Relaxed structures: S

Biaxial strain was applied to pure S in the (010) plane. Positive strain is tensile. The atoms and the rest of the lattice relaxed, so that the only stress is the imposed one.

S (Pnnm), +0.8% biaxial strain in the (010) plane, relaxed in r2SCAN+D3(BJ) (VASP):
{"group": "Pnnm", "cell": {"a": 4.665, "b": 9.083, "c": 14.646}, "sites": [["S", "4e", 0, 0, 0.2262], ["S", "4g", 0.2335, 0.2761, 0], ["S", "8h", 0.0111, 0.6821, 0.1134], ["S", "8h", 0.2413, 0.8685, 0.1421]]}

S (Pnnm), +0.8% biaxial strain in the (010) plane, relaxed in rev-vdW-DF2 (VASP):
{"group": "Pnnm", "cell": {"a": 4.626, "b": 9.096, "c": 14.617}, "sites": [["S", "4e", 0, 0, 0.2279], ["S", "4g", 0.2397, 0.2795, 0], ["S", "8h", 0.0122, 0.6789, 0.1146], ["S", "8h", 0.2461, 0.8683, 0.1419]]}

S (Pnnm), +1.6% biaxial strain in the (010) plane, relaxed in r2SCAN+D3(BJ) (VASP):
{"group": "Pnnm", "cell": {"a": 4.703, "b": 9.062, "c": 14.762}, "sites": [["S", "4e", 0, 0, 0.2258], ["S", "4g", 0.2304, 0.2736, 0], ["S", "8h", 0.0106, 0.6825, 0.1127], ["S", "8h", 0.2403, 0.8685, 0.1424]]}

S (Pnnm), +1.6% biaxial strain in the (010) plane, relaxed in rev-vdW-DF2 (VASP):
{"group": "Pnnm", "cell": {"a": 4.662, "b": 9.071, "c": 14.733}, "sites": [["S", "4e", 0, 0, 0.2276], ["S", "4g", 0.2364, 0.2765, 0], ["S", "8h", 0.0114, 0.6795, 0.1139], ["S", "8h", 0.2452, 0.8682, 0.1424]]}

S (Pnnm), +2.4% biaxial strain in the (010) plane, relaxed in r2SCAN+D3(BJ) (VASP):
{"group": "Pnnm", "cell": {"a": 4.74, "b": 9.042, "c": 14.878}, "sites": [["S", "4e", 0, 0, 0.2253], ["S", "4g", 0.2277, 0.271, 0], ["S", "8h", 0.0098, 0.6831, 0.1119], ["S", "8h", 0.2392, 0.8684, 0.1426]]}

S (Pnnm), +2.4% biaxial strain in the (010) plane, relaxed in rev-vdW-DF2 (VASP):
{"group": "Pnnm", "cell": {"a": 4.699, "b": 9.048, "c": 14.849}, "sites": [["S", "4e", 0, 0, 0.2272], ["S", "4g", 0.2335, 0.2738, 0], ["S", "8h", 0.0106, 0.6801, 0.1131], ["S", "8h", 0.2441, 0.8682, 0.1427]]}

S (Pnnm), +2.4% biaxial strain in the (010) plane, other dimensions held, relaxed in r2SCAN+D3(BJ) (VASP):
{"group": "Pnnm", "cell": {"a": 4.74, "b": 9.111, "c": 14.878}, "sites": [["S", "4e", 0, 0, 0.2247], ["S", "4g", 0.2286, 0.271, 0], ["S", "8h", 0.0092, 0.6842, 0.112], ["S", "8h", 0.2383, 0.8686, 0.1422]]}

S (Pnnm), +2.4% biaxial strain in the (010) plane, other dimensions held, relaxed in rev-vdW-DF2 (VASP):
{"group": "Pnnm", "cell": {"a": 4.699, "b": 9.124, "c": 14.849}, "sites": [["S", "4e", 0, 0, 0.2261], ["S", "4g", 0.2339, 0.275, 0], ["S", "8h", 0.0112, 0.6809, 0.1131], ["S", "8h", 0.2433, 0.8685, 0.1419]]}
